Relaxed structures: Zr2SnPtSe8

One point defect at a time was put into Zr2SnPtSe8: Se interstitial; O interstitial. The perfect cell has 36 atoms. Its lattice was held, and the atoms relaxed.

Zr2SnPtSe8 (P3m1), relaxed in rVV10:
{"group": "P3m1", "cell": {"a": 3.842, "c": 23.711}, "sites": [["Pt", "1a", 0, 0, 0.2492], ["Se", "1b", "1/3", "2/3", 0.08], ["Se", "1b", "1/3", "2/3", 0.3043], ["Se", "1b", "1/3", "2/3", 0.5574], ["Se", "1b", "1/3", "2/3", 0.8168], ["Se", "1c", "2/3", "1/3", 0.1942], ["Se", "1c", "2/3", "1/3", 0.4232], ["Se", "1c", "2/3", "1/3", 0.6826], ["Se", "1c", "2/3", "1/3", 0.9417], ["Sn", "1a", 0, 0, 0.0106], ["Zr", "1a", 0, 0, 0.4905], ["Zr", "1a", 0, 0, 0.7496]]}

A neutral Se interstitial in Zr2SnPtSe8 (P3m1), 36-atom cell, relaxed in r2SCAN+D3(BJ):
37
Lattice="0 6.536 0 -5.6603 -3.268 0 0 0 23.9466" pbc="T T T"
Se -5.641 -1.14 1.31
Se -3.755 2.128 1.31
Se -1.868 5.396 1.31
Se -5.417 0.91 4.257
Se -1.645 0.908 4.257
Se -3.535 4.18 4.258
Zr -3.527 -0.185 5.827
Zr -5.412 3.087 5.827
Zr -1.639 3.085 5.82
Se -5.427 -1.264 7.402
Se -3.523 1.987 7.386
Se -1.63 5.265 7.386
Se -3.282 -1.153 10.387
Se -4.45 3.359 10.387
Se -1.956 1.217 10.884
Se -0.18 4.293 10.884
Zr -2.341 3.491 12.124
Zr -0.336 0.059 12.583
Zr -4.028 0.202 12.583
Se -0.26 2.289 13.921
Se -2.169 -1.103 14.012
Se -3.937 2.37 14.012
Se -3.9 -2.146 16.802
Se -2.012 1.126 16.799
Se -0.129 4.388 16.799
Pt -3.898 0.034 18.067
Pt -0.126 0.031 18.067
Pt -2.012 3.301 18.07
Se -2.009 -1.056 19.334
Se -3.898 2.208 19.334
Se -0.121 2.209 19.333
Se -1.893 1.053 22.084
Se -3.779 4.321 22.083
Se -0.006 4.321 22.084
Sn -3.767 -0.044 23.672
Sn -5.654 3.224 23.672
Sn -1.88 3.224 23.673

A neutral Se interstitial in Zr2SnPtSe8 (P3m1), 36-atom cell, relaxed in rVV10:
37
Lattice="0 6.6551 0 -5.7635 -3.3275 0 0 0 23.7115" pbc="T T T"
Se -5.754 -1.155 1.33
Se -3.835 2.173 1.33
Se -1.913 5.501 1.33
Se -5.514 0.926 4.167
Se -1.673 0.923 4.167
Se -3.599 4.256 4.167
Zr -1.672 3.143 5.745
Zr -3.597 -0.187 5.753
Zr -5.514 3.147 5.753
Se -5.527 -1.286 7.345
Se -3.582 2.02 7.322
Se -1.654 5.359 7.322
Se -3.32 -1.179 10.263
Se -4.516 3.404 10.263
Se -1.965 1.24 10.758
Se -0.171 4.349 10.758
Zr -2.378 3.551 12.013
Zr -0.332 0.051 12.481
Zr -4.088 0.201 12.481
Se -0.229 2.31 13.837
Se -2.191 -1.133 13.924
Se -3.992 2.403 13.924
Se -3.972 -2.184 16.627
Se -2.051 1.15 16.624
Se -0.136 4.468 16.624
Pt -3.972 0.036 17.922
Pt -0.131 0.033 17.922
Pt -2.052 3.362 17.927
Se -2.049 -1.073 19.218
Se -3.973 2.25 19.218
Se -0.125 2.25 19.219
Se -1.948 1.085 21.777
Se -3.869 4.411 21.775
Se -0.028 4.411 21.777
Sn -3.853 -0.034 23.416
Sn -1.932 3.293 23.417
Sn -0.011 6.62 23.416

A neutral O interstitial in Zr2SnPtSe8 (P3m1), 36-atom cell, relaxed in r2SCAN+D3(BJ):
37
Lattice="0 6.536 0 -5.6603 -3.268 0 0 0 23.9466" pbc="T T T"
Se -5.546 -0.942 1.311
Se -1.772 -0.943 1.312
Se -3.658 2.325 1.312
Se -5.244 1.107 4.266
Se -1.466 1.108 4.266
Se -3.353 4.373 4.264
Zr -3.345 0.016 5.827
Zr -5.233 3.28 5.833
Zr -1.46 3.285 5.834
Se -5.227 -1.084 7.394
Se -3.341 2.197 7.395
Se -1.472 5.47 7.406
Se -0.667 3.457 10.392
Se -4.997 2.158 10.478
Se -1.982 1.025 10.864
O -4.015 -1.915 11.843
Zr -4.129 0.184 12.214
Zr -2.367 3.56 12.462
Zr -0.113 0.427 12.607
Se -2.065 -0.826 13.93
Se -4.009 2.2 14
Se -0.332 2.599 14.036
Se -3.862 -1.959 16.799
Se -1.977 1.303 16.806
Se -0.088 4.579 16.809
Pt -3.861 0.218 18.073
Pt -0.086 0.219 18.074
Pt -1.975 3.485 18.071
Se -1.97 -0.874 19.336
Se -3.856 2.396 19.336
Se -0.086 2.396 19.339
Se -3.693 -2.022 22.085
Se -5.579 1.247 22.085
Se -1.806 1.246 22.085
Sn -5.563 -3.116 23.673
Sn -3.676 0.152 23.673
Sn -1.789 3.42 23.672

A neutral O interstitial in Zr2SnPtSe8 (P3m1), 36-atom cell, relaxed in rVV10:
37
Lattice="0 6.6551 0 -5.7635 -3.3275 0 0 0 23.7115" pbc="T T T"
Se -5.658 -0.963 1.334
Se -1.815 -0.964 1.335
Se -3.736 2.364 1.335
Se -5.364 1.121 4.182
Se -1.517 1.121 4.181
Se -3.439 4.446 4.179
Zr -3.438 0.01 5.759
Zr -5.363 3.333 5.765
Zr -1.519 3.341 5.764
Se -5.343 -1.115 7.338
Se -3.422 2.23 7.338
Se -1.526 5.563 7.357
Se -5.051 2.175 10.349
Se -0.679 3.499 10.277
Se -1.991 1.01 10.716
O -4.052 -1.942 11.731
Zr -4.174 0.19 12.097
Zr -2.379 3.653 12.374
Zr -0.073 0.456 12.474
Se -2.052 -0.823 13.842
Se -4.056 2.246 13.899
Se -0.308 2.644 13.949
Se -3.922 -1.987 16.617
Se -2.005 1.332 16.625
Se -0.08 4.669 16.629
Pt -3.922 0.227 17.923
Pt -0.078 0.23 17.922
Pt -2.002 3.555 17.919
Se -1.996 -0.885 19.215
Se -3.918 2.446 19.215
Se -0.08 2.445 19.218
Se -3.782 -2.054 21.78
Se -5.702 1.274 21.779
Se -1.861 1.272 21.78
Sn -5.681 -3.173 23.421
Sn -3.759 0.155 23.42
Sn -1.839 3.482 23.419
